Relaxed structures: ZrMn2

In ZrMn2, the spins of the Mn atoms were started parallel, alternating in sign from one plane of Mn to the next, or absent. The atoms, the lattice and the sizes of the moments relaxed in each state.

ZrMn2 (Fd-3m), spins ferromagnetic, relaxed in PBE (Quantum ESPRESSO):
{"group": "Fd-3m", "origin": 2, "cell": {"a": 7.019}, "sites": [["Mn", "16c", 0, 0, 0], ["Zr", "8b", 0.125, 0.125, 0.625]]}

ZrMn2 (started in Fd-3m), spins alternating (001) planes, relaxed in PBE (Quantum ESPRESSO):
{"group": "I4_1/amd", "origin": 2, "cell": {"a": 5.061, "c": 6.856}, "sites": [["Mn", "8d", 0, 0, 0.5], ["Zr", "4a", 0, 0.25, 0.875]]}

ZrMn2 (Fd-3m), no spin, relaxed in PBE (Quantum ESPRESSO):
{"group": "Fd-3m", "origin": 2, "cell": {"a": 6.994}, "sites": [["Mn", "16c", 0, 0, 0], ["Zr", "8b", 0.125, 0.125, 0.625]]}
